Relaxed structures: CsPrZnTe3

The amount of S in CsPrZnTe3 was varied, by putting it in place of one Te atom (6-fold site) in cells of 36, 24 and 12 atoms. In each cell the atoms and the lattice relaxed.

CsPrZnTe3 (Cmcm), spin-polarized, relaxed in PBEsol:
{"group": "Cmcm", "cell": {"a": 4.436, "b": 16.747, "c": 11.786}, "sites": [["Cs", "4c", 0, 0.2547, 0.75], ["Pr", "4a", 0, 0, 0], ["Te", "4c", 0, 0.0612, 0.25], ["Te", "8f", 0, 0.3765, 0.0648], ["Zn", "4c", 0, 0.4644, 0.25]]}

CsPrZnTe3 (Cmcm), spin-polarized, relaxed in HSE06:
{"group": "Cmcm", "cell": {"a": 4.529, "b": 17.174, "c": 12.071}, "sites": [["Cs", "4c", 0, 0.2541, 0.75], ["Pr", "4a", 0, 0, 0], ["Te", "4c", 0, 0.0597, 0.25], ["Te", "8f", 0, 0.3798, 0.0664], ["Zn", "4c", 0, 0.4649, 0.25]]}

S substituting for Te (6-fold site) in CsPrZnTe3 (Cmcm), 16.7% S, spin-polarized, relaxed in PBEsol:
12
Lattice="-4.3751 0 0 -2.1875 8.2008 0 0 0 -11.4205" pbc="T T T"
Pr -2.188 8.131 -11.27
Te -2.188 2.085 -10.721
Zn -2.188 0.632 -8.565
Cs -4.375 4.456 -8.565
S -2.188 7.511 -8.565
Te -2.188 2.085 -6.409
Pr -2.188 8.131 -5.86
Te -4.375 6.042 -5.06
Te -4.375 0.883 -2.855
Cs -2.188 3.908 -2.855
Zn -4.375 7.5 -2.855
Te -4.375 6.042 -0.651
